Relaxed structures from a DFT study of interstitial Co in Cu2O (Pn-3m)

They can include metastable forms and reference structures, such as a clean host or a free molecule. Learned potentials proposed many of the starting structures, and made any amorphous part.

A periodic cell (1 Co, 36 Cu and 18 O atoms, charge +2, net moment 3 μB), relaxed in HSE06:
55
Lattice="0 -4.2466 -8.4931 -8.4931 0 4.2466 -4.2466 8.4931 0" pbc="T T T"
O -3.193 1.039 -7.43
Cu -4.282 -2.155 -6.353
Cu -4.2 2.17 -6.391
Cu -6.366 4.253 -6.373
Cu -2.155 -0.007 -6.346
O -5.284 -1.022 -5.312
O -1.083 -1.048 -5.291
O -9.542 3.167 -5.332
O -5.203 3.289 -5.329
Cu -10.511 1.812 -4.364
Cu -8.168 4.135 -4.362
Cu -6.301 2.213 -4.309
Co -10.611 4.256 -4.253
Cu -2.119 -2.098 -4.208
Cu -8.487 0.006 -4.246
Cu -4.217 0.028 -4.25
Cu -4.158 4.299 -4.187
Cu -6.461 -1.795 -4.133
O -7.443 1.18 -3.292
O -7.431 -3.152 -3.169
O -3.174 1.071 -3.164
O -7.422 5.322 -3.165
Cu -4.301 -2.118 -2.164
Cu -6.435 0.081 -2.205
Cu -8.504 2.182 -2.17
Cu -8.517 -2.091 -2.099
Cu -2.129 -0.02 -2.131
Cu -4.239 2.127 -2.123
Cu -6.345 4.273 -2.116
Cu -4.175 6.372 -2.087
Cu -10.702 4.381 -1.812
O -5.416 -1.051 -1.16
O -5.301 3.184 -1.08
O -5.299 7.422 -1.082
O -9.55 3.18 -1.036
Cu -4.323 -0.043 -0.066
Cu -8.517 0.029 -0.009
Cu -10.593 2.115 0.032
Cu -6.382 2.142 -0.035
Cu -8.461 4.226 0.004
Cu -4.258 4.23 0.003
Cu -10.609 6.374 -0.004
Cu -6.36 6.351 -0.042
Cu -0.314 0.123 0.112
Cu -2.181 2.045 0.06
O -7.429 1.078 1.029
O -7.401 5.303 1.038
O -3.282 0.97 1.077
O -11.555 5.305 1.152
Cu -6.275 -0.125 1.802
Cu -6.326 4.267 2.096
Cu -8.459 6.349 2.091
Cu -8.47 2.075 2.168
Cu -10.534 4.178 2.201
O -9.529 3.078 3.291

A periodic cell (1 Co, 36 Cu and 18 O atoms, charge +3, net moment 2 μB), relaxed in HSE06:
55
Lattice="0 -4.2466 -8.4931 -8.4931 0 4.2466 -4.2466 8.4931 0" pbc="T T T"
Cu -0.312 -4.129 -8.361
O -3.201 1.041 -7.407
Cu -6.328 0.02 -6.374
Cu -4.202 2.176 -6.37
Cu -4.277 -2.158 -6.335
Cu -2.159 -0.011 -6.333
Cu -6.364 4.254 -6.35
O -5.277 -1.022 -5.297
O -1.084 -1.048 -5.275
O -9.542 3.162 -5.314
O -5.208 3.281 -5.301
Cu -10.513 1.809 -4.339
Cu -6.304 2.201 -4.284
Cu -8.176 4.131 -4.335
Cu -2.128 -2.102 -4.208
Cu -8.486 -0.001 -4.235
Cu -4.206 0.018 -4.228
Co -10.615 4.249 -4.237
Cu -4.161 4.299 -4.173
Cu -6.45 -1.804 -4.121
O -7.44 1.163 -3.266
O -7.419 5.321 -3.151
O -7.427 -3.153 -3.15
O -3.169 1.072 -3.145
Cu -6.428 0.064 -2.185
Cu -8.493 2.179 -2.153
Cu -8.515 -2.088 -2.087
Cu -4.296 -2.123 -2.142
Cu -2.123 -0.018 -2.109
Cu -4.237 2.126 -2.102
Cu -6.354 4.265 -2.097
Cu -4.179 6.374 -2.067
Cu -10.697 4.374 -1.793
O -5.406 -1.055 -1.129
O -5.304 3.18 -1.06
O -5.306 7.417 -1.055
O -9.545 3.166 -1.011
Cu -8.523 0.023 0.009
Cu -4.315 -0.045 -0.038
Cu -10.592 2.103 0.045
Cu -6.379 2.142 -0.014
Cu -8.456 4.218 0.015
Cu -4.272 4.24 0.023
Cu -6.358 6.347 -0.006
Cu -10.607 6.372 0.016
Cu -2.175 2.049 0.07
O -7.432 1.075 1.032
O -3.273 0.977 1.092
O -7.407 5.291 1.055
O -11.562 5.308 1.163
Cu -6.273 -0.125 1.817
Cu -8.469 6.336 2.109
Cu -8.482 2.061 2.176
Cu -10.541 4.185 2.216
O -9.531 3.079 3.292

A periodic cell (1 Co, 36 Cu and 18 O atoms, charge -1, net moment 2 μB), relaxed in HSE06:
55
Lattice="0 -4.2466 -8.4931 -8.4931 0 4.2466 -4.2466 8.4931 0" pbc="T T T"
O -3.157 0.986 -7.423
Cu -4.127 2.16 -6.404
Cu -6.346 4.233 -6.383
Cu -4.311 -2.185 -6.338
Cu -2.149 -0.054 -6.323
O -9.572 3.194 -5.369
O -5.128 3.288 -5.359
O -5.298 -1.019 -5.326
O -1.108 -1.096 -5.249
Cu -10.494 1.794 -4.4
Cu -8.095 4.129 -4.421
Cu -4.251 0.034 -4.269
Cu -6.273 2.245 -4.342
Cu -2.168 -2.123 -4.17
Cu -8.491 0.013 -4.239
Cu -2.104 2.096 -4.187
Co -10.578 4.272 -4.241
Cu -4.12 4.275 -4.175
Cu -6.518 -1.74 -4.098
O -7.459 1.255 -3.324
O -3.209 1.051 -3.168
O -7.423 -3.187 -3.148
O -7.477 5.338 -3.104
Cu -6.49 0.129 -2.223
Cu -8.505 2.224 -2.165
Cu -8.497 -2.062 -2.114
Cu -4.36 -2.089 -2.133
Cu -2.153 -0.035 -2.143
Cu -4.243 2.133 -2.131
Cu -6.359 4.294 -2.108
Cu -4.149 6.354 -2.101
Cu -10.686 4.378 -1.769
O -5.472 -0.99 -1.162
O -5.282 3.212 -1.098
O -5.296 7.41 -1.137
O -9.526 3.161 -0.964
Cu -4.352 -0.018 -0.075
Cu -6.387 2.17 -0.075
Cu -6.339 6.36 -0.07
Cu -8.541 0.027 -0.03
Cu -8.438 4.228 0.039
Cu -4.222 4.203 0.008
Cu -10.624 6.383 0
Cu -0.316 0.104 0.113
Cu -2.197 2.011 0.071
O -7.461 1.115 0.957
O -7.368 5.325 1.028
O -3.308 0.949 1.091
O -11.522 5.266 1.173
Cu -6.326 -0.11 1.778
Cu -6.311 4.276 2.081
Cu -8.4 6.36 2.148
Cu -8.474 2.061 2.159
Cu -10.509 4.138 2.224
O -9.52 3.03 3.319

A periodic cell (1 Co, 36 Cu and 18 O atoms, charge +3), relaxed in DD-RSH-CAM:
55
Lattice="0 -4.2466 -8.4931 -8.4931 0 4.2466 -4.2466 8.4931 0" pbc="T T T"
O -3.213 1.007 -7.41
Cu -4.269 -2.144 -6.355
Cu -4.211 2.161 -6.388
Cu -6.367 4.255 -6.369
Cu -2.151 -0.029 -6.343
O -1.056 -1.071 -5.313
O -5.268 -0.99 -5.331
O -9.575 3.194 -5.295
O -5.223 3.272 -5.322
Cu -8.489 0.001 -4.254
Cu -10.525 1.815 -4.327
Cu -6.318 2.195 -4.305
Cu -8.194 4.145 -4.314
Co -10.619 4.262 -4.264
Cu -2.098 -2.092 -4.215
Cu -6.437 -1.787 -4.15
Cu -4.216 0.028 -4.242
Cu -4.179 4.296 -4.197
O -7.444 1.159 -3.275
O -7.389 -3.171 -3.2
O -3.18 1.068 -3.166
O -7.396 5.34 -3.166
Cu -4.282 -2.11 -2.16
Cu -6.417 0.069 -2.189
Cu -8.496 2.184 -2.168
Cu -8.476 -2.115 -2.116
Cu -2.133 -0.016 -2.129
Cu -4.24 2.128 -2.124
Cu -6.342 4.27 -2.119
Cu -4.194 6.371 -2.083
Cu -10.674 4.344 -1.822
O -5.396 -1.059 -1.129
O -5.296 3.189 -1.08
O -5.33 7.407 -1.078
O -9.532 3.154 -1.003
Cu -6.379 2.138 -0.057
Cu -8.511 0.016 -0.025
Cu -4.306 -0.039 -0.049
Cu -8.467 4.242 0.014
Cu -4.268 4.229 0.005
Cu -6.384 6.348 -0.03
Cu -10.606 6.369 -0.001
Cu -0.29 0.104 0.082
Cu -10.585 2.109 0.053
Cu -2.167 2.07 0.056
O -7.441 1.092 0.994
O -3.263 0.987 1.07
O -11.582 5.322 1.13
O -7.43 5.325 1.061
Cu -6.281 -0.092 1.8
Cu -8.479 2.071 2.147
Cu -6.333 4.284 2.09
Cu -8.501 6.378 2.105
Cu -10.557 4.185 2.178
O -9.529 3.089 3.26

A periodic cell (1 Co, 36 Cu and 18 O atoms, charge +2, net moment 3 μB), relaxed in DD-RSH-CAM:
55
Lattice="0 -4.2466 -8.4931 -8.4931 0 4.2466 -4.2466 8.4931 0" pbc="T T T"
O -3.2 1.043 -7.435
Cu -6.325 0.024 -6.379
Cu -2.156 -0.011 -6.365
Cu -4.198 2.17 -6.397
Cu -6.364 4.252 -6.372
Cu -4.284 -2.157 -6.347
O -9.518 3.143 -5.358
O -5.279 -1.028 -5.308
O -1.101 -1.03 -5.276
O -5.228 3.251 -5.332
Cu -10.513 1.803 -4.372
Cu -8.14 4.12 -4.367
Cu -6.3 2.166 -4.29
Co -10.611 4.255 -4.252
Cu -2.117 -2.112 -4.208
Cu -8.486 0.006 -4.248
Cu -4.233 0.042 -4.245
Cu -4.2 4.28 -4.191
Cu -6.46 -1.788 -4.125
O -7.444 1.149 -3.253
O -3.177 1.076 -3.166
O -7.423 5.322 -3.155
O -7.455 -3.129 -3.141
Cu -4.297 -2.127 -2.159
Cu -6.41 0.08 -2.159
Cu -8.512 2.174 -2.17
Cu -8.542 -2.075 -2.082
Cu -2.139 -0.006 -2.118
Cu -4.238 2.128 -2.123
Cu -6.337 4.26 -2.13
Cu -4.18 6.381 -2.092
Cu -10.715 4.368 -1.803
O -5.375 -1.054 -1.131
O -5.3 3.18 -1.08
O -5.3 7.424 -1.093
O -9.547 3.174 -1.041
Cu -4.28 -0.023 -0.06
Cu -8.506 0.034 -0.014
Cu -10.602 2.134 0.038
Cu -6.372 2.123 -0.041
Cu -2.181 2.092 0.041
Cu -8.471 4.223 0.009
Cu -4.244 4.217 -0.004
Cu -10.609 6.374 -0.003
Cu -6.363 6.367 -0.042
Cu -0.341 0.137 0.118
O -7.43 1.083 1.035
O -7.383 5.286 1.024
O -3.254 1.008 1.082
O -11.596 5.31 1.126
Cu -6.26 -0.111 1.794
Cu -8.433 6.333 2.076
Cu -8.462 2.083 2.167
Cu -10.562 4.178 2.156
O -9.529 3.109 3.251

A periodic cell (1 Co, 36 Cu and 18 O atoms, charge +1, net moment 2 μB), relaxed in DD-RSH-CAM:
55
Lattice="0 -4.2466 -8.4931 -8.4931 0 4.2466 -4.2466 8.4931 0" pbc="T T T"
O -3.224 0.996 -7.411
Cu -4.309 -2.128 -6.357
Cu -2.162 -0.042 -6.358
Cu -4.222 2.144 -6.388
Cu -6.388 4.255 -6.366
O -1.097 -1.072 -5.292
O -5.308 -0.98 -5.335
O -9.567 3.154 -5.336
O -5.249 3.249 -5.335
Cu -8.168 4.126 -4.351
Cu -4.262 0.052 -4.253
Cu -10.531 1.785 -4.35
Cu -6.328 2.173 -4.296
Co -10.638 4.253 -4.261
Cu -2.131 -2.12 -4.212
Cu -8.505 0 -4.248
Cu -2.126 2.111 -4.191
Cu -4.204 4.264 -4.201
Cu -6.474 -1.774 -4.132
O -7.462 1.149 -3.261
O -3.202 1.059 -3.156
O -7.434 -3.153 -3.149
O -7.428 5.339 -3.142
Cu -6.434 0.077 -2.167
Cu -8.524 -2.108 -2.097
Cu -4.304 -2.104 -2.142
Cu -2.15 -0.021 -2.126
Cu -4.258 2.122 -2.124
Cu -8.52 2.16 -2.144
Cu -6.358 4.269 -2.126
Cu -4.199 6.354 -2.111
Cu -10.706 4.347 -1.794
O -5.405 -1.039 -1.122
O -5.316 3.184 -1.091
O -5.319 7.407 -1.112
O -9.544 3.149 -0.99
Cu -6.391 2.13 -0.057
Cu -8.519 0.015 -0.039
Cu -4.309 -0.013 -0.05
Cu -2.191 2.079 0.049
Cu -8.49 4.235 0.028
Cu -4.262 4.2 0.002
Cu -10.622 6.366 -0.004
Cu -6.379 6.377 -0.049
Cu -0.366 0.119 0.131
O -7.463 1.09 0.989
O -7.424 5.334 1.026
O -3.278 1.012 1.089
O -11.594 5.283 1.117
Cu -6.289 -0.117 1.771
Cu -8.485 2.079 2.144
Cu -6.366 4.305 2.101
Cu -8.487 6.364 2.088
Cu -10.569 4.167 2.166
O -9.544 3.093 3.259

A periodic cell (1 Co, 36 Cu and 18 O atoms, charge -1), relaxed in DD-RSH-CAM:
55
Lattice="0 -4.2466 -8.4931 -8.4931 0 4.2466 -4.2466 8.4931 0" pbc="T T T"
O -3.193 0.97 -7.405
Cu -6.308 0.048 -6.401
Cu -4.15 2.171 -6.398
Cu -6.34 4.238 -6.39
Cu -4.315 -2.2 -6.33
Cu -2.157 -0.053 -6.338
O -9.548 3.143 -5.413
O -1.1 -1.076 -5.276
O -5.274 -0.978 -5.338
O -5.177 3.274 -5.336
Cu -10.549 1.862 -4.355
Cu -8.117 4.141 -4.419
Cu -4.237 0.054 -4.273
Cu -6.285 2.204 -4.322
Cu -2.115 -2.121 -4.179
Cu -8.501 0.021 -4.24
Cu -2.103 2.101 -4.173
Co -10.531 4.301 -4.239
Cu -4.139 4.276 -4.19
Cu -6.5 -1.773 -4.135
O -7.45 1.207 -3.297
O -3.209 1.064 -3.163
O -7.452 -3.154 -3.1
O -7.4 5.332 -3.115
Cu -4.34 -2.118 -2.161
Cu -6.453 0.111 -2.199
Cu -8.52 2.214 -2.177
Cu -8.496 -2.077 -2.083
Cu -2.174 -0.035 -2.143
Cu -4.243 2.128 -2.123
Cu -6.321 4.287 -2.102
Cu -4.165 6.369 -2.095
Cu -10.674 4.321 -1.813
O -5.437 -1.013 -1.153
O -5.28 3.19 -1.083
O -5.346 7.406 -1.131
O -9.512 3.144 -0.936
Cu -8.544 0.044 -0.056
Cu -4.336 -0.02 -0.062
Cu -6.394 2.158 -0.077
Cu -6.379 6.358 -0.071
Cu -4.237 4.194 0.019
Cu -10.613 6.383 -0.001
Cu -0.233 0.075 0.07
Cu -2.183 2.035 0.063
Cu -8.445 4.218 0.058
O -7.489 1.127 0.935
O -7.375 5.315 1.04
O -3.275 0.962 1.08
O -11.546 5.285 1.15
Cu -6.356 -0.069 1.828
Cu -8.426 6.354 2.102
Cu -8.47 2.07 2.176
Cu -10.537 4.167 2.208
O -9.538 3.074 3.304

A periodic cell (1 Co, 36 Cu and 18 O atoms, net moment 3 μB), relaxed in DD-RSH-CAM:
55
Lattice="0 -4.2466 -8.4931 -8.4931 0 4.2466 -4.2466 8.4931 0" pbc="T T T"
O -3.228 0.986 -7.404
Cu -4.319 -2.148 -6.351
Cu -4.208 2.161 -6.394
Cu -6.386 4.253 -6.368
Cu -2.183 -0.037 -6.33
O -9.563 3.151 -5.352
O -1.114 -1.058 -5.269
O -5.3 -0.971 -5.344
O -5.232 3.266 -5.334
Cu -10.519 1.756 -4.372
Cu -8.142 4.125 -4.369
Cu -4.256 0.053 -4.263
Cu -6.317 2.187 -4.31
Co -10.637 4.248 -4.255
Cu -2.144 -2.093 -4.177
Cu -8.503 0 -4.249
Cu -2.116 2.087 -4.185
Cu -4.184 4.265 -4.193
Cu -6.481 -1.753 -4.118
O -7.46 1.168 -3.287
O -3.212 1.054 -3.152
O -7.437 -3.146 -3.135
O -7.432 5.348 -3.12
Cu -6.452 0.093 -2.182
Cu -8.523 2.167 -2.162
Cu -8.547 -2.099 -2.094
Cu -4.333 -2.102 -2.141
Cu -2.152 -0.038 -2.142
Cu -4.258 2.122 -2.124
Cu -6.356 4.285 -2.109
Cu -4.173 6.351 -2.11
Cu -10.696 4.366 -1.765
O -5.438 -1.026 -1.131
O -5.306 3.188 -1.096
O -5.316 7.399 -1.131
O -9.536 3.128 -0.974
Cu -4.33 -0.016 -0.058
Cu -6.402 2.156 -0.062
Cu -6.367 6.349 -0.08
Cu -8.543 0.04 -0.033
Cu -8.468 4.208 0.025
Cu -4.266 4.199 0.01
Cu -10.625 6.367 -0.003
Cu -0.391 0.13 0.141
Cu -2.203 2.065 0.063
O -7.472 1.112 0.973
O -7.408 5.318 1.006
O -3.293 0.991 1.087
O -11.566 5.27 1.126
Cu -6.3 -0.127 1.751
Cu -6.344 4.298 2.074
Cu -8.468 6.354 2.08
Cu -8.483 2.075 2.161
Cu -10.554 4.152 2.18
O -9.547 3.077 3.284

A periodic cell (1 Co, 36 Cu and 18 O atoms, charge +3, net moment 2 μB), relaxed in DD-RSH-CAM:
55
Lattice="0 -4.2466 -8.4931 -8.4931 0 4.2466 -4.2466 8.4931 0" pbc="T T T"
Cu -0.341 -4.11 -8.35
O -3.197 1.046 -7.414
Cu -6.328 0.02 -6.363
Cu -4.194 2.159 -6.37
Cu -4.283 -2.166 -6.335
Cu -2.155 0.001 -6.344
Cu -6.355 4.246 -6.347
O -5.282 -1.041 -5.301
O -1.103 -1.028 -5.256
O -9.521 3.148 -5.348
O -5.216 3.239 -5.308
Cu -10.509 1.809 -4.351
Cu -6.301 2.159 -4.274
Cu -8.154 4.116 -4.342
Cu -2.133 -2.126 -4.194
Cu -8.484 0.009 -4.235
Cu -4.241 0.022 -4.223
Co -10.616 4.252 -4.241
Cu -4.197 4.264 -4.17
Cu -6.454 -1.801 -4.115
O -7.432 1.137 -3.233
O -7.447 -3.136 -3.117
O -3.166 1.066 -3.145
O -7.434 5.309 -3.132
Cu -8.5 2.174 -2.16
Cu -8.535 -2.076 -2.066
Cu -4.3 -2.135 -2.133
Cu -2.114 -0.01 -2.098
Cu -6.395 0.077 -2.145
Cu -4.229 2.136 -2.104
Cu -6.342 4.251 -2.112
Cu -4.184 6.372 -2.083
Cu -10.709 4.371 -1.77
O -5.368 -1.047 -1.109
O -5.302 3.176 -1.06
O -5.289 7.417 -1.074
O -9.553 3.145 -0.998
Cu -4.265 -0.021 -0.039
Cu -8.61 0.096 0.02
Cu -10.543 2.034 0.047
Cu -6.373 2.114 -0.029
Cu -8.479 4.218 0.039
Cu -4.247 4.22 0.015
Cu -10.604 6.379 0.009
Cu -6.36 6.36 -0.023
Cu -2.175 2.099 0.064
O -7.462 1.075 1.033
O -7.386 5.282 1.043
O -3.239 1.008 1.102
O -11.602 5.312 1.126
Cu -6.25 -0.104 1.79
Cu -8.437 6.336 2.089
Cu -8.467 2.094 2.197
Cu -10.572 4.189 2.167
O -9.543 3.127 3.266

A periodic cell (1 Co, 36 Cu and 18 O atoms, charge -1, net moment 2 μB), relaxed in DD-RSH-CAM:
55
Lattice="0 -4.2466 -8.4931 -8.4931 0 4.2466 -4.2466 8.4931 0" pbc="T T T"
O -3.175 0.973 -7.417
Cu -4.138 2.165 -6.41
Cu -6.342 4.237 -6.385
Cu -4.307 -2.186 -6.336
Cu -2.155 -0.057 -6.326
O -9.558 3.173 -5.381
O -5.15 3.283 -5.358
O -1.107 -1.088 -5.251
O -5.281 -0.999 -5.334
Cu -10.5 1.771 -4.401
Cu -8.073 4.122 -4.416
Cu -4.241 0.041 -4.267
Cu -6.266 2.22 -4.331
Cu -2.152 -2.114 -4.164
Cu -8.496 0.016 -4.242
Cu -2.101 2.097 -4.18
Co -10.569 4.274 -4.237
Cu -4.148 4.277 -4.174
Cu -6.514 -1.716 -4.104
O -7.459 1.238 -3.315
O -3.206 1.055 -3.163
O -7.43 -3.165 -3.135
O -7.452 5.346 -3.1
Cu -6.472 0.137 -2.2
Cu -8.513 2.222 -2.168
Cu -8.51 -2.08 -2.095
Cu -4.35 -2.092 -2.137
Cu -2.151 -0.032 -2.145
Cu -4.244 2.13 -2.129
Cu -6.353 4.293 -2.104
Cu -4.159 6.354 -2.104
Cu -10.694 4.378 -1.742
O -5.458 -1.003 -1.152
O -5.284 3.206 -1.098
O -5.308 7.404 -1.141
O -9.518 3.157 -0.948
Cu -4.334 -0.024 -0.073
Cu -6.387 2.167 -0.076
Cu -6.344 6.357 -0.075
Cu -8.542 0.032 -0.035
Cu -8.44 4.228 0.046
Cu -4.233 4.199 0.009
Cu -10.621 6.381 0.003
Cu -0.332 0.117 0.108
Cu -2.201 2.029 0.066
O -7.468 1.118 0.947
O -7.364 5.324 1.026
O -3.294 0.949 1.094
O -11.539 5.273 1.159
Cu -6.317 -0.112 1.756
Cu -6.305 4.285 2.08
Cu -8.416 6.359 2.115
Cu -8.468 2.063 2.162
Cu -10.524 4.132 2.199
O -9.522 3.044 3.31

A periodic cell (36 Cu and 18 O atoms), relaxed in DD-RSH-CAM:
54
Lattice="0 -4.2466 -8.4931 -8.4931 0 4.2466 -4.2466 8.4931 0" pbc="T T T"
O -3.185 1.064 -7.44
Cu -4.268 -2.139 -6.367
Cu -2.137 -0.002 -6.371
Cu -4.229 2.14 -6.377
Cu -6.37 4.248 -6.37
O -5.317 -1.06 -5.31
O -1.081 -1.065 -5.307
O -9.557 3.188 -5.32
O -5.27 3.219 -5.315
Cu -10.613 2.124 -4.253
Cu -6.348 2.156 -4.273
Cu -6.378 -2.119 -4.245
Cu -2.136 -2.125 -4.239
Cu -8.496 0.003 -4.248
Cu -4.25 -0.001 -4.247
Cu -12.735 4.248 -4.242
Cu -8.499 4.247 -4.249
Cu -4.213 4.266 -4.232
O -7.434 -3.178 -3.175
O -7.432 1.103 -3.226
O -3.182 1.051 -3.179
O -7.441 5.306 -3.176
Cu -6.395 0.026 -2.157
Cu -8.503 -2.121 -2.119
Cu -4.273 -2.121 -2.136
Cu -2.119 -0.011 -2.122
Cu -8.494 2.141 -2.143
Cu -4.243 2.118 -2.125
Cu -10.618 4.248 -2.117
Cu -6.37 4.247 -2.123
Cu -4.222 6.367 -2.111
O -5.35 -1.054 -1.098
O -9.557 3.179 -1.062
O -5.308 3.18 -1.069
O -5.296 7.428 -1.063
Cu -8.515 0.011 -0.003
Cu -4.282 -0.016 -0.017
Cu -10.605 2.108 0.006
Cu -6.379 2.123 -0.01
Cu -2.147 2.093 0.025
Cu -8.495 4.243 0
Cu -4.249 4.242 -0.002
Cu -10.617 6.372 -0.004
Cu -6.365 6.367 -0.008
O -3.223 1.028 1.068
O -7.439 1.068 1.058
O -11.638 5.306 1.092
O -7.43 5.312 1.055
Cu -6.377 0.002 2.114
Cu -8.497 2.111 2.14
Cu -6.369 4.251 2.118
Cu -8.493 6.373 2.116
Cu -10.594 4.226 2.152
O -9.559 3.149 3.223
